Relaxed structures: GaAs

Superlattices of GaAs and GaSb were built with (0001) interfaces. Each has n planes of As and then n of Sb, and n was varied. Each stands free: its atoms and lattice relaxed, so the two kinds of layer share one in-plane lattice. The two pure crystals are given unstrained, in the same structure.

Ga2SbAs (P3m1), 1 + 1 superlattice, relaxed in r2SCAN (VASP):
{"group": "P3m1", "cell": {"a": 4.163, "c": 6.876}, "sites": [["As", "1c", "2/3", "1/3", 0.8737], ["Ga", "1a", 0, 0, 0.9862], ["Ga", "1c", "2/3", "1/3", 0.5149], ["Sb", "1a", 0, 0, 0.3731]]}

Ga2SbAs (P3m1), 1 + 1 superlattice, relaxed in PBEsol (VASP):
{"group": "P3m1", "cell": {"a": 4.152, "c": 6.855}, "sites": [["As", "1c", "2/3", "1/3", 0.8743], ["Ga", "1a", 0, 0, 0.9857], ["Ga", "1c", "2/3", "1/3", 0.5152], ["Sb", "1a", 0, 0, 0.3727]]}

Ga2SbAs (P3m1), 2 + 2 superlattice, relaxed in r2SCAN (VASP):
{"group": "P3m1", "cell": {"a": 4.165, "c": 13.737}, "sites": [["As", "1a", 0, 0, 0.6938], ["As", "1c", "2/3", "1/3", 0.9302], ["Ga", "1a", 0, 0, 0.5146], ["Ga", "1a", 0, 0, 0.9857], ["Ga", "1c", "2/3", "1/3", 0.2507], ["Ga", "1c", "2/3", "1/3", 0.7499], ["Sb", "1a", 0, 0, 0.1798], ["Sb", "1c", "2/3", "1/3", 0.4431]]}

Ga2SbAs (P3m1), 2 + 2 superlattice, relaxed in PBEsol (VASP):
{"group": "P3m1", "cell": {"a": 4.155, "c": 13.692}, "sites": [["As", "1a", 0, 0, 0.6942], ["As", "1c", "2/3", "1/3", 0.9304], ["Ga", "1a", 0, 0, 0.5148], ["Ga", "1a", 0, 0, 0.9853], ["Ga", "1c", "2/3", "1/3", 0.2507], ["Ga", "1c", "2/3", "1/3", 0.7496], ["Sb", "1a", 0, 0, 0.1795], ["Sb", "1c", "2/3", "1/3", 0.4431]]}

Ga2SbAs (P3m1), 3 + 3 superlattice, relaxed in r2SCAN (VASP):
{"group": "P3m1", "cell": {"a": 4.164, "c": 20.614}, "sites": [["As", "1a", 0, 0, 0.7912], ["As", "1c", "2/3", "1/3", 0.6336], ["As", "1c", "2/3", "1/3", 0.9489], ["Ga", "1a", 0, 0, 0.3384], ["Ga", "1a", 0, 0, 0.6711], ["Ga", "1a", 0, 0, 0.9859], ["Ga", "1c", "2/3", "1/3", 0.1627], ["Ga", "1c", "2/3", "1/3", 0.5141], ["Ga", "1c", "2/3", "1/3", 0.8287], ["Sb", "1a", 0, 0, 0.1155], ["Sb", "1a", 0, 0, 0.4666], ["Sb", "1c", "2/3", "1/3", 0.2911]]}

Ga2SbAs (P3m1), 3 + 3 superlattice, relaxed in PBEsol (VASP):
{"group": "P3m1", "cell": {"a": 4.153, "c": 20.564}, "sites": [["As", "1a", 0, 0, 0.7915], ["As", "1c", "2/3", "1/3", 0.634], ["As", "1c", "2/3", "1/3", 0.9487], ["Ga", "1a", 0, 0, 0.3386], ["Ga", "1a", 0, 0, 0.6714], ["Ga", "1a", 0, 0, 0.9857], ["Ga", "1c", "2/3", "1/3", 0.1625], ["Ga", "1c", "2/3", "1/3", 0.5146], ["Ga", "1c", "2/3", "1/3", 0.8282], ["Sb", "1a", 0, 0, 0.1151], ["Sb", "1a", 0, 0, 0.4666], ["Sb", "1c", "2/3", "1/3", 0.2909]]}

Ga2SbAs (P3m1), 4 + 4 superlattice, relaxed in r2SCAN (VASP):
{"group": "P3m1", "cell": {"a": 4.165, "c": 27.459}, "sites": [["As", "1a", 0, 0, 0.6037], ["As", "1a", 0, 0, 0.8401], ["As", "1c", "2/3", "1/3", 0.7219], ["As", "1c", "2/3", "1/3", 0.9583], ["Ga", "1a", 0, 0, 0.2503], ["Ga", "1a", 0, 0, 0.5142], ["Ga", "1a", 0, 0, 0.75], ["Ga", "1a", 0, 0, 0.9859], ["Ga", "1c", "2/3", "1/3", 0.1184], ["Ga", "1c", "2/3", "1/3", 0.3823], ["Ga", "1c", "2/3", "1/3", 0.6319], ["Ga", "1c", "2/3", "1/3", 0.868], ["Sb", "1a", 0, 0, 0.0831], ["Sb", "1a", 0, 0, 0.3466], ["Sb", "1c", "2/3", "1/3", 0.2149], ["Sb", "1c", "2/3", "1/3", 0.4784]]}

Ga2SbAs (P3m1), 4 + 4 superlattice, relaxed in PBEsol (VASP):
{"group": "P3m1", "cell": {"a": 4.154, "c": 27.381}, "sites": [["As", "1a", 0, 0, 0.6039], ["As", "1a", 0, 0, 0.8401], ["As", "1c", "2/3", "1/3", 0.722], ["As", "1c", "2/3", "1/3", 0.9583], ["Ga", "1a", 0, 0, 0.2504], ["Ga", "1a", 0, 0, 0.5142], ["Ga", "1a", 0, 0, 0.7498], ["Ga", "1a", 0, 0, 0.9858], ["Ga", "1c", "2/3", "1/3", 0.1184], ["Ga", "1c", "2/3", "1/3", 0.3824], ["Ga", "1c", "2/3", "1/3", 0.6318], ["Ga", "1c", "2/3", "1/3", 0.8678], ["Sb", "1a", 0, 0, 0.083], ["Sb", "1a", 0, 0, 0.3466], ["Sb", "1c", "2/3", "1/3", 0.2148], ["Sb", "1c", "2/3", "1/3", 0.4784]]}

GaSb (P63mc), relaxed in r2SCAN (VASP):
{"group": "P6_3mc", "cell": {"a": 4.321, "c": 7.13}, "sites": [["Ga", "2b", "1/3", "2/3", 0], ["Sb", "2b", "1/3", "2/3", 0.3739]]}
